Relaxed structures: Hf3B2Bi

One point defect at a time was put into Hf3B2Bi: Hf vacancy (6-fold site); Hf interstitial. The perfect cell has 36 atoms. Its lattice was held, and the atoms relaxed.

A neutral Hf vacancy (6-fold site) in Hf3B2Bi (P63/mmc), 36-atom cell, relaxed in r2SCAN:
{"group": "P-31m", "cell": {"a": 6.039, "c": 20.022}, "sites": [["B", "6k", 0, 0.3331, 0.5725], ["B", "6k", 0, 0.3425, 0.9283], ["Bi", "2e", 0, 0, 0.2499], ["Bi", "4h", "1/3", "2/3", 0.2481], ["Hf", "1b", 0, 0, 0.5], ["Hf", "2c", "1/3", "2/3", 0], ["Hf", "2d", "1/3", "2/3", 0.5], ["Hf", "6k", 0, 0.3293, 0.1282], ["Hf", "6k", 0, 0.3338, 0.3699]]}

A neutral Hf vacancy (6-fold site) in Hf3B2Bi (P63/mmc), 36-atom cell, relaxed in PBEsol:
{"group": "P-31m", "cell": {"a": 5.98, "c": 19.887}, "sites": [["B", "6k", 0, 0.3332, 0.5719], ["B", "6k", 0, 0.3392, 0.9298], ["Bi", "2e", 0, 0, 0.2498], ["Bi", "4h", "1/3", "2/3", 0.2481], ["Hf", "1b", 0, 0, 0.5], ["Hf", "2c", "1/3", "2/3", 0], ["Hf", "2d", "1/3", "2/3", 0.5], ["Hf", "6k", 0, 0.3304, 0.1286], ["Hf", "6k", 0, 0.3338, 0.3693]]}

A neutral Hf interstitial in Hf3B2Bi (P63/mmc), 36-atom cell, relaxed in r2SCAN:
{"group": "C2", "cell": {"a": 10.459, "b": 6.039, "c": 20.022, "beta": 90.0}, "sites": [["B", "4c", 0.0189, 0.9965, 0.6712], ["B", "4c", 0.033, 0.6642, 0.8088], ["B", "4c", 0.1399, 0.1613, 0.1869], ["B", "4c", 0.1474, 0.4976, 0.3286], ["B", "4c", 0.1854, 0.4972, 0.671], ["B", "4c", 0.1952, 0.1657, 0.8134], ["Bi", "2a", 0, 0.2223, 0], ["Bi", "2b", 0, 0.3346, 0.5], ["Bi", "4c", 0.1666, 0.8347, 0.4999], ["Bi", "4c", 0.233, 0.9164, 0.9806], ["Hf", "2a", 0, 0.6995, 0], ["Hf", "4c", 0.0172, 0.6636, 0.614], ["Hf", "4c", 0.0248, 0.3277, 0.7411], ["Hf", "4c", 0.0286, 0.9902, 0.8666], ["Hf", "4c", 0.1284, 0.5017, 0.136], ["Hf", "4c", 0.1441, 0.8321, 0.2591], ["Hf", "4c", 0.1497, 0.1638, 0.386], ["Hf", "4c", 0.1836, 0.1637, 0.614], ["Hf", "4c", 0.1923, 0.8311, 0.7411], ["Hf", "4c", 0.1945, 0.4978, 0.87]]}

A neutral Hf interstitial in Hf3B2Bi (P63/mmc), 36-atom cell, relaxed in PBEsol:
{"group": "C2", "cell": {"a": 10.358, "b": 5.98, "c": 19.887, "beta": 90.0}, "sites": [["B", "4c", 0.0199, 0.9959, 0.672], ["B", "4c", 0.0348, 0.6641, 0.8084], ["B", "4c", 0.1391, 0.1609, 0.1873], ["B", "4c", 0.1464, 0.4972, 0.3279], ["B", "4c", 0.1863, 0.4969, 0.6718], ["B", "4c", 0.1966, 0.1648, 0.813], ["Bi", "2a", 0, 0.224, 0], ["Bi", "2b", 0, 0.3347, 0.5], ["Bi", "4c", 0.1666, 0.835, 0.4999], ["Bi", "4c", 0.2333, 0.9204, 0.9799], ["Hf", "2a", 0, 0.7009, 0], ["Hf", "4c", 0.0176, 0.6632, 0.6138], ["Hf", "4c", 0.0258, 0.3272, 0.7414], ["Hf", "4c", 0.0295, 0.9902, 0.8673], ["Hf", "4c", 0.1257, 0.5014, 0.1354], ["Hf", "4c", 0.143, 0.8316, 0.2587], ["Hf", "4c", 0.1492, 0.1634, 0.3861], ["Hf", "4c", 0.1841, 0.1635, 0.6139], ["Hf", "4c", 0.1935, 0.8311, 0.7413], ["Hf", "4c", 0.1959, 0.4966, 0.8714]]}
